NiMn2TiO6 (R3)

NiMn2TiO6 was modelled from NiCr2TiO6 (R3) by replacing Cr by Mn.

Structure relaxed by PBEsol in our DFT code. Relaxed separately: the hybrid HSE06 (our DFT code) and the machine-learned potential PET-OMat-S.

Computing times, on virtual CPUs of a shared AMD EPYC server
Method | k-points | One run
PBEsol (our DFT code) | 8×8×8 | 2.3 min on 1 CPU
r2SCAN (our DFT code) | 8×8×8 | 85 s on 1 CPU
r2SCAN-L (VASP) | 8×8×8 | not given
HSE06 (our DFT code) | 8×8×8 | 1.9 min on 12 CPUs
PET-OMat-S | n/a | under 1 s on 1 CPU
One run is the wall time to compute the 10-atom cell from scratch, at fixed geometry with those k-points, plus any analysis of its bands, orbitals and charges, which differs between methods.

The formation energy's elemental references include antiferromagnetic fcc Mn. Bulk NiMn2TiO6 was computed with one antiparallel order, which can lower its symmetry. At its relaxed geometry under PBEsol, the parallel order ends about 75 meV per magnetic atom higher, and no other order was tried.

The crystal is trigonal (R3). Its primitive cell in extended XYZ format, in Å:
10
Lattice="2.4783 1.4308 4.588 -2.4783 1.4308 4.588 0 -2.8617 4.588" pbc="T T T"
O -0.954 -1.402 7.704
O -0.737 1.527 7.704
O 1.691 -0.125 7.704
O 0.833 -1.286 5.478
O -1.53 -0.078 5.478
O 0.697 1.365 5.478
Ti 0 0 6.88
Mn 0 0 10.996
Mn 0 0 4.099
Ni 0 0 0.006

Ti has 6 O at 1.89 to 2.08 Å; Mn has 6 O at 1.90 to 2.06 Å; Ni has 6 O at 1.99 to 2.12 Å.

At 0 K, PBEsol finds no imaginary vibration at the zone centre.

Property | Method and value
Band gap (eV) | PBEsol gives 0.00, HSE06 gives 2.15
Formation energy (eV/atom) | PBEsol gives −1.891, HSE06 gives −2.163
Spin moment per atom (μB) | PBEsol gives 0.60, HSE06 gives 0.60
Volume per atom (Å³) | PBEsol gives 9.76, HSE06 gives 10.12, PET-OMat-S gives 10.56
Bulk modulus (GPa) | PBEsol gives 199, PET-OMat-S gives 163

It has no band gap in PBEsol. PBEsol+DMFT in the program w2dynamics has no result, as it moved more charge than its fixed density allows.